Relaxed structures from a DFT study of O on Ge's site in GeSi (F-43m); ordered model, neutral, O relaxed off the site, like an interstitial beside a vacancy

They can include metastable forms, forms that only their symmetry keeps from distorting, and reference structures, such as a clean host or a free molecule. Many lattices were held, and may come from another functional.

A supercell with the defect (31 Ge, 1 O and 32 Si atoms), relaxed in r2SCAN:
64
Lattice="0 11.1066 0 -11.1066 0 0 0 0 11.1066" pbc="T T T"
O 0 1.161 -0.001
Ge -2.794 2.826 0.033
Ge 0 5.549 -0.001
Ge -5.553 5.564 -0.001
Ge -8.344 8.293 0.018
Ge -5.553 11.103 -0.001
Si -9.947 1.55 1.159
Si -1.178 9.63 1.177
Si -4.136 1.365 1.382
Si -6.915 4.152 1.397
Si -1.423 4.223 1.423
Si -9.69 6.883 1.416
Si -4.182 6.961 1.401
Si -6.981 9.733 1.372
Ge -8.496 0.04 2.61
Ge -2.641 11.055 2.64
Ge -5.54 2.743 2.777
Ge -0.034 2.826 2.793
Ge -8.302 5.517 2.804
Ge -2.81 5.59 2.809
Ge -11.088 8.293 2.762
Ge -5.572 8.364 2.774
Si -7.007 1.367 4.099
Si -1.383 1.365 4.135
Si -9.734 9.733 4.125
Si -4.121 9.732 4.12
Si -4.174 4.148 4.174
Si -9.709 4.152 4.19
Si -6.936 6.951 4.17
Si -1.402 6.961 4.181
Ge -2.777 2.743 5.54
Ge -8.332 8.364 5.534
Ge -5.553 0.007 5.553
Ge -8.329 2.743 5.565
Ge -5.553 5.555 5.553
Ge 0 5.564 5.552
Ge -2.775 8.364 5.572
Ge 0 11.103 5.553
Si -6.932 4.148 6.931
Si -1.397 4.152 6.914
Si -9.705 6.961 6.924
Si -4.17 6.951 6.936
Si -9.724 1.365 6.97
Si -4.1 1.367 7.006
Si -6.986 9.732 6.985
Si -1.373 9.733 6.98
Ge -5.566 2.743 8.329
Ge -11.073 2.826 8.312
Ge -2.804 5.517 8.301
Ge -8.297 5.59 8.296
Ge -0.018 8.293 8.344
Ge -5.534 8.364 8.331
Ge -2.61 0.04 8.496
Ge -8.466 11.055 8.465
Si -6.97 1.365 9.723
Si -9.683 4.223 9.683
Si -4.191 4.153 9.708
Si -1.417 6.883 9.689
Si -6.925 6.961 9.704
Si -4.126 9.733 9.733
Si -1.16 1.55 9.946
Si -9.929 9.63 9.928
Ge -8.312 2.826 11.072
Ge -2.762 8.293 11.088

A supercell with the defect (107 Ge, 1 O and 108 Si atoms), relaxed in r2SCAN:
216
Lattice="0 16.6599 0 -16.6599 0 0 0 0 16.6599" pbc="T T T"
O 0 1.168 0
Ge -8.33 2.763 0
Ge -2.786 2.845 0.028
Ge -5.561 5.559 0.005
Ge 0 5.575 0
Ge -13.873 8.328 0
Ge -8.33 8.338 0
Ge -2.787 8.328 -0.001
Ge -11.11 11.112 0.006
Ge 0 11.08 0
Ge -13.914 13.833 0.024
Ge -8.33 13.895 0
Ge -11.131 16.658 0.001
Si -1.103 15.171 1.103
Si -15.502 1.56 1.159
Si -9.729 1.379 1.385
Si -4.117 1.375 1.375
Si -6.929 4.142 1.387
Si -12.489 4.187 1.395
Si -1.419 4.239 1.419
Si -9.702 6.932 1.39
Si -15.268 6.95 1.393
Si -4.187 6.96 1.394
Si -12.474 9.698 1.394
Si -6.949 9.736 1.389
Si -1.391 9.702 1.391
Si -15.241 12.412 1.419
Si -9.731 12.516 1.388
Si -4.15 12.484 1.392
Si -12.546 15.273 1.371
Si -6.931 15.278 1.384
Ge -14.068 0.036 2.591
Ge -2.588 16.609 2.588
Ge -16.635 13.833 2.745
Ge -8.329 -0.001 2.773
Ge -11.122 2.77 2.766
Ge -5.526 2.753 2.772
Ge -0.028 2.845 2.786
Ge -8.322 5.531 2.775
Ge -13.877 5.569 2.782
Ge -2.803 5.602 2.803
Ge -11.085 8.318 2.782
Ge -5.572 8.343 2.781
Ge 0.001 8.328 2.787
Ge -13.855 11.055 2.804
Ge -8.335 11.129 2.775
Ge -2.778 11.089 2.778
Ge -11.134 13.903 2.77
Ge -5.531 13.89 2.763
Si -12.598 1.377 4.063
Si -1.375 1.375 4.117
Si -15.289 15.273 4.114
Si -4.067 15.281 4.067
Si -6.93 1.381 4.158
Si -9.724 4.147 4.164
Si -15.266 4.187 4.171
Si -4.165 4.163 4.165
Si -12.485 6.944 4.176
Si -6.947 6.934 4.166
Si -1.394 6.96 4.187
Si -15.267 9.698 4.187
Si -9.712 9.726 4.167
Si -4.175 9.718 4.175
Si -12.494 12.493 4.166
Si -6.935 12.513 4.162
Si -1.392 12.484 4.15
Si -9.733 15.278 4.157
Ge -11.161 0.012 5.498
Ge -13.893 2.77 5.537
Ge -2.772 2.753 5.526
Ge -16.653 11.112 5.55
Ge -13.889 13.903 5.525
Ge -8.333 13.896 5.55
Ge -2.763 13.89 5.531
Ge -5.5 16.649 5.5
Ge -16.658 16.658 5.528
Ge -8.326 2.765 5.551
Ge -11.102 5.543 5.557
Ge -5.555 5.549 5.555
Ge -0.005 5.559 5.561
Ge -13.877 8.318 5.574
Ge -8.329 8.33 5.553
Ge -2.781 8.343 5.572
Ge -11.102 11.113 5.557
Ge -5.556 11.119 5.556
Si -15.275 1.379 6.932
Si -9.74 1.381 6.92
Si -4.158 1.381 6.93
Si -12.496 4.147 6.937
Si -1.387 4.142 6.929
Si -6.944 4.159 6.944
Si -9.719 6.941 6.942
Si -4.166 6.934 6.947
Si -12.494 9.726 6.949
Si -6.941 9.72 6.941
Si -1.389 9.736 6.949
Si -15.273 12.516 6.93
Si -9.715 12.502 6.945
Si -4.162 12.513 6.935
Si -12.503 15.278 6.928
Si -6.92 15.28 6.92
Si -1.384 15.278 6.931
Si -15.271 6.932 6.958
Ge -13.887 -0.001 8.33
Ge -8.33 -0.001 8.33
Ge -2.773 -0.001 8.329
Ge -11.108 2.765 8.333
Ge -5.551 2.765 8.326
Ge 0 2.763 8.33
Ge -13.884 5.531 8.337
Ge -2.775 5.531 8.322
Ge -8.33 5.552 8.33
Ge -11.107 8.33 8.33
Ge -5.553 8.33 8.329
Ge 0 8.338 8.33
Ge -13.884 11.129 8.324
Ge -8.33 11.109 8.33
Ge -2.775 11.129 8.335
Ge -11.11 13.896 8.326
Ge -5.55 13.896 8.333
Ge 0 13.895 8.33
Si -12.502 1.381 9.73
Si -6.92 1.381 9.74
Si -1.385 1.379 9.729
Si -15.274 4.142 9.731
Si -4.164 4.147 9.724
Si -9.716 4.159 9.716
Si -12.495 6.934 9.714
Si -6.942 6.941 9.719
Si -1.39 6.932 9.702
Si -15.271 9.736 9.712
Si -9.72 9.72 9.72
Si -4.167 9.726 9.712
Si -12.498 12.513 9.725
Si -6.945 12.502 9.715
Si -1.388 12.516 9.731
Si -15.276 15.278 9.729
Si -9.74 15.28 9.74
Si -4.157 15.278 9.733
Ge -13.887 2.753 11.133
Ge -8.333 2.765 11.108
Ge -2.766 2.77 11.122
Ge -11.104 5.549 11.104
Ge -5.557 5.543 11.102
Ge -16.654 5.559 11.098
Ge -13.878 8.343 11.087
Ge -8.33 8.33 11.107
Ge -2.782 8.318 11.085
Ge -11.104 11.119 11.104
Ge -5.557 11.113 11.102
Ge -0.006 11.112 11.11
Ge -13.896 13.89 11.128
Ge -8.326 13.896 11.11
Ge -2.77 13.903 11.134
Ge -0.001 16.658 11.131
Ge -5.498 0.012 11.161
Ge -11.159 16.649 11.159
Si -15.286 1.375 12.544
Si -9.73 1.381 12.502
Si -6.937 4.147 12.496
Si -12.495 4.163 12.495
Si -1.395 4.187 12.489
Si -9.714 6.934 12.495
Si -4.176 6.944 12.485
Si -15.267 6.96 12.474
Si -12.486 9.718 12.486
Si -6.949 9.726 12.494
Si -1.394 9.698 12.474
Si -15.269 12.484 12.51
Si -9.725 12.513 12.498
Si -4.166 12.493 12.494
Si -6.928 15.278 12.503
Si -1.371 15.273 12.546
Si -4.063 1.377 12.598
Si -12.594 15.281 12.594
Ge -8.33 -0.001 13.887
Ge -16.632 2.845 13.873
Ge -11.133 2.753 13.887
Ge -5.537 2.77 13.893
Ge -8.337 5.531 13.884
Ge -13.856 5.602 13.856
Ge -2.782 5.569 13.877
Ge -11.087 8.343 13.878
Ge -5.574 8.318 13.877
Ge 0 8.328 13.873
Ge -13.881 11.089 13.881
Ge -8.324 11.129 13.884
Ge -2.804 11.055 13.855
Ge -0.024 13.833 13.914
Ge -11.128 13.89 13.896
Ge -5.525 13.903 13.889
Ge -2.591 0.036 14.068
Ge -14.071 16.609 14.071
Si -15.242 4.239 15.242
Si -1.419 12.412 15.241
Si -12.544 1.375 15.286
Si -6.932 1.379 15.275
Si -9.731 4.142 15.274
Si -4.171 4.187 15.266
Si -6.958 6.932 15.271
Si -12.474 6.96 15.267
Si -1.393 6.95 15.268
Si -15.27 9.702 15.27
Si -9.712 9.736 15.271
Si -4.187 9.698 15.267
Si -12.51 12.484 15.269
Si -6.93 12.516 15.273
Si -9.729 15.278 15.276
Si -4.114 15.273 15.289
Si -1.159 1.56 15.502
Si -15.557 15.171 15.557
Ge -13.873 2.845 16.632
Ge -2.745 13.833 16.635
Ge -11.098 5.559 16.654
Ge -5.55 11.112 16.653
Ge -5.528 16.658 16.658

A supercell with the defect (31 Ge, 1 O and 32 Si atoms), relaxed in HSE06 with r2SCAN's correction to the forces for the k-mesh:
64
Lattice="0 11.0927 0 -11.0927 0 0 0 0 11.0927" pbc="T T T"
Ge -2.791 2.831 0.033
Ge -8.34 8.282 0.027
Si -1.118 9.6 1.116
Si -9.937 1.557 1.157
Si -4.124 1.357 1.377
Si -6.9 4.146 1.398
Si -1.425 4.223 1.424
Si -9.67 6.859 1.421
Si -4.176 6.96 1.399
Si -6.976 9.724 1.373
Ge -8.488 0.049 2.605
Ge -2.605 11.032 2.603
Ge -5.525 2.735 2.771
Ge -0.034 2.831 2.789
Ge -8.282 5.503 2.807
Ge -2.807 5.59 2.806
Ge -11.06 8.279 2.751
Ge -5.565 8.36 2.769
Si -6.998 1.368 4.095
Si -1.377 1.357 4.122
Si -9.72 9.722 4.119
Si -4.104 9.724 4.103
Si -9.696 4.147 4.193
Si -4.169 4.143 4.168
Si -6.926 6.945 4.168
Si -1.4 6.96 4.175
Ge -5.545 0.008 5.544
Ge -2.772 2.735 5.524
Ge -5.545 5.548 5.544
Ge 0 5.565 5.545
Ge -8.32 8.358 5.527
Ge 0.001 11.088 5.544
Ge -8.318 2.737 5.564
Ge -2.77 8.36 5.564
Si -6.926 4.145 6.925
Si -1.399 4.146 6.899
Si -4.169 6.945 6.925
Si -9.695 6.961 6.921
Si -9.715 1.358 6.969
Si -4.096 1.368 6.997
Si -6.991 9.725 6.99
Si -1.374 9.724 6.975
Ge -5.565 2.737 8.317
Ge -11.059 2.829 8.298
Ge -2.808 5.503 8.281
Ge -8.285 5.589 8.284
Ge -0.028 8.282 8.339
Ge -5.528 8.358 8.318
Ge -2.606 0.049 8.487
Ge -8.485 11.033 8.484
Si -6.97 1.358 9.714
Si -4.194 4.147 9.696
Si -9.671 4.22 9.67
Si -1.422 6.859 9.669
Si -6.922 6.961 9.694
Si -4.121 9.722 9.718
Si -1.158 1.557 9.936
Si -9.986 9.608 9.985
O 0 1.148 11.091
Ge -8.299 2.829 11.057
Ge 0.001 5.542 11.091
Ge -5.546 5.565 11.092
Ge -2.752 8.279 11.059
Ge -5.546 11.089 11.091

A supercell with the defect (31 Ge, 1 O and 32 Si atoms), relaxed in PBEsol with r2SCAN's correction to the forces for the k-mesh:
64
Lattice="0 11.1205 0 -11.1205 0 0 0 0 11.1205" pbc="T T T"
O 0.001 1.173 -0.001
Ge -2.808 2.837 0.034
Ge -5.56 5.591 -0.001
Ge 0.001 5.555 -0.001
Ge -8.377 8.31 0.022
Ge -5.56 11.114 -0.001
Si -1.067 9.662 1.067
Si -9.955 1.564 1.167
Si -4.129 1.35 1.385
Si -6.907 4.157 1.402
Si -1.426 4.228 1.426
Si -9.693 6.872 1.429
Si -4.177 6.984 1.404
Si -6.995 9.743 1.374
Ge -8.51 0.044 2.609
Ge -2.59 11.041 2.59
Ge -11.098 8.31 2.743
Ge -5.536 2.735 2.78
Ge -0.034 2.837 2.808
Ge -8.299 5.51 2.82
Ge -2.814 5.601 2.814
Ge -5.577 8.382 2.779
Si -7.019 1.364 4.103
Si -1.385 1.35 4.129
Si -9.748 9.743 4.127
Si -4.106 9.755 4.106
Si -9.719 4.157 4.215
Si -4.179 4.15 4.179
Si -6.942 6.963 4.18
Si -1.404 6.984 4.177
Ge -2.78 2.735 5.536
Ge -8.341 8.382 5.543
Ge -5.56 0.003 5.56
Ge -8.339 2.735 5.584
Ge -5.56 5.562 5.56
Ge 0.001 5.591 5.56
Ge -2.779 8.382 5.577
Ge 0.001 11.114 5.56
Si -6.942 4.15 6.942
Si -1.402 4.157 6.907
Si -9.717 6.984 6.945
Si -4.18 6.963 6.942
Si -9.737 1.35 6.993
Si -4.103 1.364 7.019
Si -1.374 9.743 6.995
Si -7.015 9.755 7.015
Ge -5.584 2.735 8.339
Ge -11.085 2.837 8.311
Ge -2.82 5.51 8.299
Ge -8.305 5.601 8.305
Ge -5.543 8.382 8.341
Ge -0.022 8.31 8.377
Ge -2.609 0.044 8.51
Ge -8.529 11.041 8.529
Si -6.993 1.35 9.737
Si -9.695 4.228 9.695
Si -4.215 4.157 9.719
Si -1.429 6.872 9.693
Si -6.945 6.984 9.717
Si -4.127 9.743 9.748
Si -1.167 1.564 9.955
Si -10.055 9.662 10.055
Ge -8.311 2.837 11.085
Ge -2.743 8.31 11.098
